Tetragonal Hf2ZrLiN from first principles

This crystal was built from Hf2ZrAgN (P4/mmm) by replacing Ag by Li.

Method
Structure relaxed by r2SCAN in our DFT code. Relaxed separately: the hybrid HSE06 (our DFT code).

Computing times, on virtual CPUs of a shared AMD EPYC server
Method | k-points | One run
r2SCAN (our DFT code) | 8×8×8 | 56 s on 1 CPU
r2SCAN-L (VASP) | 8×8×8 | not given
r2SCAN+SOC (our DFT code) | 8×8×8 | 91 s on 1 CPU
HISS (our DFT code) | 7×7×7 | 57 s on 4 CPUs
HSE06 (our DFT code) | 7×7×7 | 55 s on 4 CPUs
One run is the wall time to compute the 5-atom cell from scratch, at fixed geometry with those k-points, plus any analysis of its bands, orbitals and charges, which differs between methods.

A machine-learned potential finds that this structure, once disturbed, distorts and gains at least 34 meV per atom. The plasma energy is the unscreened one, from the bands' slopes on the Fermi surface, which was sampled on a fine grid of its own, and not on the k-mesh. It is not the plasmon's energy, which is shifted by transitions between bands. Among metals that have been measured, Drude fits to optical data mostly come within 10% of such values for simple and noble metals. They are up to about 40% lower for transition metals and their compounds, and lower still for strongly correlated ones. The mean over directions is a root mean square. Spin-orbit coupling can matter with Hf: in tests on metals with 5d elements, it lowered the plasma energy by 5% typically and 17% at most. The product ρλ of resistivity and mean free path follows from the Fermi surface alone, which was sampled on a fine grid of its own, and not on the k-mesh. It assumes one mean free path λ for all electrons, and gives neither ρ nor λ by itself. The smaller it is, the less resistivity a thin film's or wire's surfaces add. As a guide to real films it is rough: among metals that have been measured, fits to resistivity against thickness match it for some, and are larger for most, at times tenfold. The mean over directions is a harmonic one. Spin-orbit coupling can matter with Hf: in tests on W and Pt, it raised ρλ by 10 to 25%. HSE06 tends to make a metal's bands too wide and its moments too large, so a GGA is often nearer to measurement.

Structure
The crystal is tetragonal (P4/mmm). Its primitive cell in fractional coordinates:
a, b, c = 4.404, 4.404, 4.501 Å; α, β, γ = 90°, 90°, 90°
N 0 0 0.5
Zr 0 0 0
Li 0.5 0.5 0
Hf 0 0.5 0.5
Hf 0.5 0 0.5

Properties
Property | r2SCAN | HSE06
Formation energy (eV/atom) | −0.596 | −0.554
Volume per atom (Å³) | 17.46 | 17.44
Drude plasma energy (mean over directions), in eV | 4.47 | n/a
Resistivity times mean free path, ρλ (mean over directions), in 10⁻¹⁶ Ω m² | 13.1 | n/a

It has no band gap in r2SCAN, and the states at the Fermi level are mainly Hf d and Zr d. It has none in HISS or HSE06 either.

Stability
At 0 K, PBEsol in our DFT code finds no imaginary vibration at the zone centre, though the machine-learned potential PET-OMat-S finds it unstable, with imaginary vibration in a supercell of 40 atoms (down to 48i cm⁻¹).